Relaxed structures: MnPd14Cu

One point defect at a time was put into MnPd14Cu: Cu-on-Pd antisite (site 1 of 5); Pd vacancy (site 2 of 5); Pd vacancy (site 3 of 5). The perfect cell has 32 atoms. Its lattice was held, and the atoms relaxed.

A neutral Cu-on-Pd antisite (site 1 of 5) in MnPd14Cu (P4/mmm), 32-atom cell, spin-polarized, relaxed in r2SCAN:
{"group": "I4/mmm", "cell": {"a": 7.768, "c": 15.612}, "sites": [["Cu", "2b", 0, 0, 0.5], ["Cu", "4d", 0, 0.5, 0.25], ["Mn", "4e", 0, 0, 0.2492], ["Pd", "2a", 0, 0, 0], ["Pd", "4c", 0, 0.5, 0], ["Pd", "8f", 0.25, 0.25, 0.25], ["Pd", "8h", 0.2477, 0.2477, 0.5], ["Pd", "16n", 0, 0.2481, 0.3736], ["Pd", "16n", 0, 0.2519, 0.1274]]}

A neutral Cu-on-Pd antisite (site 1 of 5) in MnPd14Cu (P4/mmm), 32-atom cell, spin-polarized, relaxed in PBEsol:
{"group": "I4/mmm", "cell": {"a": 7.7, "c": 15.441}, "sites": [["Cu", "2b", 0, 0, 0.5], ["Cu", "4d", 0, 0.5, 0.25], ["Mn", "4e", 0, 0, 0.2492], ["Pd", "2a", 0, 0, 0], ["Pd", "4c", 0, 0.5, 0], ["Pd", "8f", 0.25, 0.25, 0.25], ["Pd", "8h", 0.2477, 0.2477, 0.5], ["Pd", "16n", 0, 0.2479, 0.3734], ["Pd", "16n", 0, 0.2511, 0.1274]]}

A neutral Cu-on-Pd antisite (site 1 of 5) in MnPd14Cu (P4/mmm), 32-atom cell, spin-polarized, relaxed in r2SCAN+rVV10:
{"group": "I4/mmm", "cell": {"a": 7.73, "c": 15.544}, "sites": [["Cu", "2b", 0, 0, 0.5], ["Cu", "4d", 0, 0.5, 0.25], ["Mn", "4e", 0, 0, 0.2492], ["Pd", "2a", 0, 0, 0], ["Pd", "4c", 0, 0.5, 0], ["Pd", "8f", 0.25, 0.25, 0.25], ["Pd", "8h", 0.2477, 0.2477, 0.5], ["Pd", "16n", 0, 0.2481, 0.3737], ["Pd", "16n", 0, 0.2518, 0.1273]]}

A neutral Pd vacancy (site 2 of 5) in MnPd14Cu (P4/mmm), 32-atom cell, spin-polarized, relaxed in r2SCAN:
{"group": "I4/mmm", "cell": {"a": 7.768, "c": 15.612}, "sites": [["Cu", "4e", 0, 0, 0.2501], ["Mn", "4d", 0, 0.5, 0.25], ["Pd", "2a", 0, 0, 0], ["Pd", "4c", 0, 0.5, 0], ["Pd", "8f", 0.25, 0.25, 0.25], ["Pd", "8h", 0.2476, 0.2476, 0.5], ["Pd", "16n", 0, 0.2456, 0.3743], ["Pd", "16n", 0, 0.2504, 0.1273]]}

A neutral Pd vacancy (site 2 of 5) in MnPd14Cu (P4/mmm), 32-atom cell, spin-polarized, relaxed in PBEsol:
{"group": "I4/mmm", "cell": {"a": 7.7, "c": 15.441}, "sites": [["Cu", "4e", 0, 0, 0.25], ["Mn", "4d", 0, 0.5, 0.25], ["Pd", "2a", 0, 0, 0], ["Pd", "4c", 0, 0.5, 0], ["Pd", "8f", 0.25, 0.25, 0.25], ["Pd", "8h", 0.2472, 0.2472, 0.5], ["Pd", "16n", 0, 0.2462, 0.3742], ["Pd", "16n", 0, 0.2508, 0.1272]]}

A neutral Pd vacancy (site 2 of 5) in MnPd14Cu (P4/mmm), 32-atom cell, spin-polarized, relaxed in r2SCAN+rVV10:
{"group": "I4/mmm", "cell": {"a": 7.73, "c": 15.544}, "sites": [["Cu", "4e", 0, 0, 0.25], ["Mn", "4d", 0, 0.5, 0.25], ["Pd", "2a", 0, 0, 0], ["Pd", "4c", 0, 0.5, 0], ["Pd", "8f", 0.25, 0.25, 0.25], ["Pd", "8h", 0.2472, 0.2472, 0.5], ["Pd", "16n", 0, 0.2454, 0.3744], ["Pd", "16n", 0, 0.2504, 0.1272]]}

A neutral Pd vacancy (site 3 of 5) in MnPd14Cu (P4/mmm), 32-atom cell, spin-polarized, relaxed in r2SCAN:
{"group": "Fmmm", "cell": {"a": 10.985, "b": 10.985, "c": 15.612}, "sites": [["Cu", "8c", 0, 0.25, 0.25], ["Mn", "8d", 0.25, 0, 0.25], ["Pd", "4a", 0, 0, 0], ["Pd", "8e", 0.25, 0.25, 0], ["Pd", "8f", 0.25, 0.25, 0.25], ["Pd", "8g", 0.2468, 0, 0.5], ["Pd", "8h", 0, 0.2478, 0.5], ["Pd", "8i", 0, 0, 0.25], ["Pd", "32p", 0.1229, 0.1237, 0.374], ["Pd", "32p", 0.1254, 0.126, 0.1275]]}

A neutral Pd vacancy (site 3 of 5) in MnPd14Cu (P4/mmm), 32-atom cell, spin-polarized, relaxed in PBEsol:
{"group": "Fmmm", "cell": {"a": 10.889, "b": 10.889, "c": 15.441}, "sites": [["Cu", "8c", 0, 0.25, 0.25], ["Mn", "8d", 0.25, 0, 0.25], ["Pd", "4a", 0, 0, 0], ["Pd", "8e", 0.25, 0.25, 0], ["Pd", "8f", 0.25, 0.25, 0.25], ["Pd", "8g", 0.2453, 0, 0.5], ["Pd", "8h", 0, 0.2461, 0.5], ["Pd", "8i", 0, 0, 0.2492], ["Pd", "32p", 0.1231, 0.1234, 0.3736], ["Pd", "32p", 0.1257, 0.1258, 0.1269]]}

A neutral Pd vacancy (site 3 of 5) in MnPd14Cu (P4/mmm), 32-atom cell, spin-polarized, relaxed in r2SCAN+rVV10:
{"group": "Fmmm", "cell": {"a": 10.931, "b": 10.931, "c": 15.544}, "sites": [["Cu", "8c", 0, 0.25, 0.25], ["Mn", "8d", 0.25, 0, 0.25], ["Pd", "4a", 0, 0, 0], ["Pd", "8e", 0.25, 0.25, 0], ["Pd", "8f", 0.25, 0.25, 0.25], ["Pd", "8g", 0.2462, 0, 0.5], ["Pd", "8h", 0, 0.2472, 0.5], ["Pd", "8i", 0, 0, 0.2498], ["Pd", "32p", 0.1228, 0.1236, 0.3741], ["Pd", "32p", 0.1254, 0.1261, 0.1273]]}
